Relaxed structures: RbKAgP

In RbKAgP, one Rb atom in 8 was replaced by Na or Sr. All runs used one cell of 32 atoms, in which the atoms and the lattice relaxed.

Na substituting for Rb in RbKAgP (Amm2), 1 in 8, relaxed in r2SCAN:
32
Lattice="-5.9859 0.0185 7.813 -5.9859 -0.0185 -7.813 0 -10.0062 -0.0244" pbc="T T T"
Rb -5.986 -8.343 -7.767
P -5.986 -0.319 -4.722
Na -5.986 -3.317 -4.224
Rb -5.986 -6.759 -3.857
Ag -7.493 -0.089 -2.824
Ag -4.479 -0.089 -2.824
K -8.845 -3.263 -1.806
K -3.127 -3.263 -1.806
K -9.012 -6.657 -1.702
K -2.96 -6.657 -1.702
P -8.988 -9.956 -0.919
P -2.984 -9.956 -0.919
P -5.986 -4.985 -0.853
Rb -5.986 -8.283 -0.024
Rb -5.986 -1.694 0
Ag -10.504 -4.979 1.066
Ag -7.524 -4.955 1.059
Ag -4.448 -4.955 1.059
Ag -1.468 -4.979 1.066
K -8.96 -8.317 2.193
K -3.012 -8.317 2.193
K -8.997 -1.713 2.174
K -2.975 -1.713 2.174
P -5.986 -9.971 3.02
P -9.037 -4.977 3.007
P -2.934 -4.977 3.007
Rb -5.986 -6.669 3.886
Rb -5.986 -3.255 3.928
Ag -7.484 -9.956 4.954
Ag -4.488 -9.956 4.954
P -5.986 -5.013 6.922
Rb -5.986 -1.729 7.763

Na substituting for Rb in RbKAgP (Amm2), 1 in 8, relaxed in PBEsol:
32
Lattice="-5.9318 0.0109 7.7111 -5.9318 -0.0109 -7.7111 0 -9.9265 -0.0145" pbc="T T T"
Rb -5.932 -8.266 -7.668
P -5.932 -0.286 -4.674
Na -5.932 -3.264 -4.153
Rb -5.932 -6.686 -3.815
Ag -7.422 -0.079 -2.789
Ag -4.442 -0.079 -2.789
K -8.767 -3.234 -1.776
K -3.096 -3.234 -1.776
K -8.929 -6.618 -1.671
K -2.934 -6.618 -1.671
P -8.904 -9.883 -0.893
P -2.959 -9.883 -0.893
P -5.932 -4.949 -0.85
Rb -5.932 -8.215 -0.021
Rb -5.932 -1.687 0.001
Ag -7.448 -4.919 1.047
Ag -4.416 -4.919 1.047
Ag -10.404 -4.938 1.062
Ag -1.46 -4.938 1.062
K -8.876 -8.244 2.174
K -2.987 -8.244 2.174
K -8.915 -1.71 2.153
K -2.949 -1.71 2.153
P -5.932 -9.896 2.986
P -8.939 -4.945 2.977
P -2.924 -4.945 2.977
Rb -5.932 -6.625 3.843
Rb -5.932 -3.229 3.881
Ag -7.417 -9.886 4.899
Ag -4.447 -9.886 4.899
P -5.932 -4.981 6.839
Rb -5.932 -1.727 7.662

Na substituting for Rb in RbKAgP (Amm2), 1 in 8, relaxed in HSE06:
32
Lattice="-6.0614 0.0035 7.8248 -6.0614 -0.0035 -7.8248 0 -10.0638 -0.0052" pbc="T T T"
Rb -6.061 -8.382 -7.766
P -6.061 -0.297 -4.728
Na -6.061 -3.273 -4.236
Rb -6.061 -6.748 -3.848
Ag -7.583 -0.087 -2.831
Ag -4.539 -0.087 -2.831
K -8.933 -3.287 -1.815
K -3.19 -3.287 -1.815
K -9.129 -6.71 -1.691
K -2.993 -6.71 -1.691
P -9.097 -10.023 -0.913
P -3.026 -10.023 -0.913
P -6.061 -5.014 -0.826
Rb -6.061 -8.331 -0.009
Rb -6.061 -1.707 0.013
Ag -10.634 -5.011 1.082
Ag -7.615 -4.99 1.08
Ag -4.507 -4.99 1.08
Ag -1.488 -5.011 1.082
K -9.067 -8.362 2.206
K -3.056 -8.362 2.206
K -9.117 -1.733 2.175
K -3.005 -1.733 2.175
P -9.148 -5.009 3.016
P -2.974 -5.009 3.016
P -6.061 -10.03 3.057
Rb -6.061 -6.716 3.914
Rb -6.061 -3.274 3.955
Ag -7.582 -10.025 4.98
Ag -4.541 -10.025 4.98
P -6.061 -5.065 6.959
Rb -6.061 -1.764 7.769

Sr substituting for Rb in RbKAgP (Amm2), 1 in 8, relaxed in r2SCAN:
32
Lattice="-5.9849 0.1578 7.8097 -5.9849 -0.1578 -7.8097 0 -10.0439 -0.2091" pbc="T T T"
Rb -5.985 -8.525 -7.936
P -5.985 -0.65 -4.687
Rb -5.985 -7.261 -4.016
Sr -5.985 -3.712 -4.032
Ag -7.516 -0.26 -2.822
Ag -4.454 -0.26 -2.822
K -9.013 -6.644 -1.859
K -2.957 -6.644 -1.859
K -9.03 -3.238 -1.751
K -2.94 -3.238 -1.751
P -8.984 -9.948 -1.111
P -2.986 -9.948 -1.111
P -5.985 -4.94 -1.034
Rb -5.985 -8.279 -0.233
Rb -5.985 -1.693 0.007
Ag -7.521 -4.912 0.939
Ag -4.449 -4.912 0.939
Ag -10.515 -5.003 0.962
Ag -1.455 -5.003 0.962
K -8.872 -8.211 1.983
K -3.098 -8.211 1.983
K -8.941 -1.596 2.125
K -3.029 -1.596 2.125
P -5.985 -9.907 2.818
P -9.069 -4.878 2.912
P -2.901 -4.878 2.912
Rb -5.985 -6.61 3.788
Rb -5.985 -3.178 3.828
Ag -7.483 -9.861 4.755
Ag -4.487 -9.861 4.755
P -5.985 -4.906 6.806
Rb -5.985 -1.604 7.752

Sr substituting for Rb in RbKAgP (Amm2), 1 in 8, relaxed in PBEsol:
32
Lattice="-5.9264 0.1441 7.7054 -5.9264 -0.1441 -7.7054 0 -9.9617 -0.1904" pbc="T T T"
Rb -5.926 -8.438 -7.828
P -5.926 -0.632 -4.637
Rb -5.926 -7.186 -3.966
Sr -5.926 -3.669 -3.977
Ag -7.437 -0.246 -2.785
Ag -4.416 -0.246 -2.785
K -8.92 -6.597 -1.82
K -2.933 -6.597 -1.82
K -8.934 -3.203 -1.725
K -2.919 -3.203 -1.725
P -8.894 -9.863 -1.075
P -2.959 -9.863 -1.075
P -5.926 -4.901 -1.009
Rb -5.926 -8.211 -0.219
Rb -5.926 -1.683 0.007
Ag -7.443 -4.876 0.94
Ag -4.41 -4.876 0.94
Ag -10.409 -4.961 0.96
Ag -1.443 -4.961 0.96
K -8.785 -8.146 1.972
K -3.068 -8.146 1.972
K -8.858 -1.595 2.106
K -2.995 -1.595 2.106
P -5.926 -9.837 2.789
P -8.971 -4.843 2.888
P -2.882 -4.843 2.888
Rb -5.926 -6.571 3.747
Rb -5.926 -3.156 3.782
Ag -7.41 -9.79 4.707
Ag -4.443 -9.79 4.707
P -5.926 -4.876 6.721
Rb -5.926 -1.603 7.646

Sr substituting for Rb in RbKAgP (Amm2), 1 in 8, relaxed in HSE06:
32
Lattice="-6.0598 0.1525 7.8071 -6.0598 -0.1525 -7.8071 0 -10.0881 -0.2014" pbc="T T T"
Rb -6.06 -8.554 -7.926
P -6.06 -0.665 -4.662
Rb -6.06 -7.293 -4.017
Sr -6.06 -3.723 -4
Ag -7.612 -0.261 -2.813
Ag -4.508 -0.261 -2.813
K -9.13 -6.682 -1.871
K -2.989 -6.682 -1.871
K -9.146 -3.249 -1.761
K -2.974 -3.249 -1.761
P -9.099 -9.99 -1.104
P -3.02 -9.99 -1.104
P -6.06 -4.958 -1.019
Rb -6.06 -8.313 -0.221
Rb -6.06 -1.697 0.022
Ag -7.632 -4.931 0.933
Ag -4.488 -4.931 0.933
Ag -10.648 -5.025 0.961
Ag -1.472 -5.025 0.961
K -8.968 -8.253 1.978
K -3.152 -8.253 1.978
K -9.079 -1.616 2.12
K -3.041 -1.616 2.12
P -6.06 -9.942 2.835
P -9.188 -4.897 2.912
P -2.931 -4.897 2.912
Rb -6.06 -6.634 3.791
Rb -6.06 -3.176 3.84
Ag -7.579 -9.905 4.762
Ag -4.541 -9.905 4.762
P -6.06 -4.934 6.808
Rb -6.06 -1.62 7.761
